Relaxed structures: AgSe

In AgSe, every Se atom was replaced by S, Br or Te. Each began in the structure of AgSe, and the atoms and the lattice relaxed within its symmetry.

AgSe (F-43m), relaxed in LDA (ABINIT):
{"group": "F-43m", "cell": {"a": 5.773}, "sites": [["Ag", "4a", 0, 0, 0], ["Se", "4c", 0.25, 0.25, 0.25]]}

AgSe (F-43m), relaxed in MS2 (GPAW):
{"group": "F-43m", "cell": {"a": 5.872}, "sites": [["Ag", "4a", 0, 0, 0], ["Se", "4c", 0.25, 0.25, 0.25]]}

AgSe (F-43m), relaxed in PBE+D3(BJ) (CP2K):
{"group": "F-43m", "cell": {"a": 5.897}, "sites": [["Ag", "4a", 0, 0, 0], ["Se", "4c", 0.25, 0.25, 0.25]]}

AgS (F-43m), relaxed in PBEsol (VASP):
{"group": "F-43m", "cell": {"a": 5.582}, "sites": [["Ag", "4a", 0, 0, 0], ["S", "4c", 0.25, 0.25, 0.25]]}

AgS (F-43m), relaxed in LDA (ABINIT):
{"group": "F-43m", "cell": {"a": 5.522}, "sites": [["Ag", "4a", 0, 0, 0], ["S", "4c", 0.25, 0.25, 0.25]]}

AgS (F-43m), relaxed in MS2 (GPAW):
{"group": "F-43m", "cell": {"a": 5.656}, "sites": [["Ag", "4a", 0, 0, 0], ["S", "4c", 0.25, 0.25, 0.25]]}

AgS (F-43m), relaxed in PBE+D3(BJ) (CP2K):
{"group": "F-43m", "cell": {"a": 5.632}, "sites": [["Ag", "4a", 0, 0, 0], ["S", "4c", 0.25, 0.25, 0.25]]}

AgBr (F-43m), relaxed in MS2 (GPAW):
{"group": "F-43m", "cell": {"a": 6.239}, "sites": [["Ag", "4a", 0, 0, 0], ["Br", "4c", 0.25, 0.25, 0.25]]}

AgBr (F-43m), relaxed in PBE+D3(BJ) (CP2K):
{"group": "F-43m", "cell": {"a": 6.224}, "sites": [["Ag", "4a", 0, 0, 0], ["Br", "4c", 0.25, 0.25, 0.25]]}

AgTe (F-43m), relaxed in PBEsol (VASP):
{"group": "F-43m", "cell": {"a": 6.2}, "sites": [["Ag", "4a", 0, 0, 0], ["Te", "4c", 0.25, 0.25, 0.25]]}

AgTe (F-43m), relaxed in LDA (ABINIT):
{"group": "F-43m", "cell": {"a": 6.138}, "sites": [["Ag", "4a", 0, 0, 0], ["Te", "4c", 0.25, 0.25, 0.25]]}

AgTe (F-43m), relaxed in MS2 (GPAW):
{"group": "F-43m", "cell": {"a": 6.189}, "sites": [["Ag", "4a", 0, 0, 0], ["Te", "4c", 0.25, 0.25, 0.25]]}

AgTe (F-43m), relaxed in PBE+D3(BJ) (CP2K):
{"group": "F-43m", "cell": {"a": 6.275}, "sites": [["Ag", "4a", 0, 0, 0], ["Te", "4c", 0.25, 0.25, 0.25]]}

AgTe (F-43m), held on the lattice of AgSe, relaxed in PBEsol (VASP):
{"group": "F-43m", "cell": {"a": 5.841}, "sites": [["Ag", "4a", 0, 0, 0], ["Te", "4c", 0.25, 0.25, 0.25]]}

AgTe (F-43m), held on the lattice of AgSe, relaxed in LDA (ABINIT):
{"group": "F-43m", "cell": {"a": 5.774}, "sites": [["Ag", "4a", 0, 0, 0], ["Te", "4c", 0.25, 0.25, 0.25]]}

AgTe (F-43m), held on the lattice of AgSe, relaxed in MS2 (GPAW):
{"group": "F-43m", "cell": {"a": 5.872}, "sites": [["Ag", "4a", 0, 0, 0], ["Te", "4c", 0.25, 0.25, 0.25]]}

AgTe (F-43m), held on the lattice of AgSe, relaxed in PBE+D3(BJ) (CP2K):
{"group": "F-43m", "cell": {"a": 5.897}, "sites": [["Ag", "4a", 0, 0, 0], ["Te", "4c", 0.25, 0.25, 0.25]]}
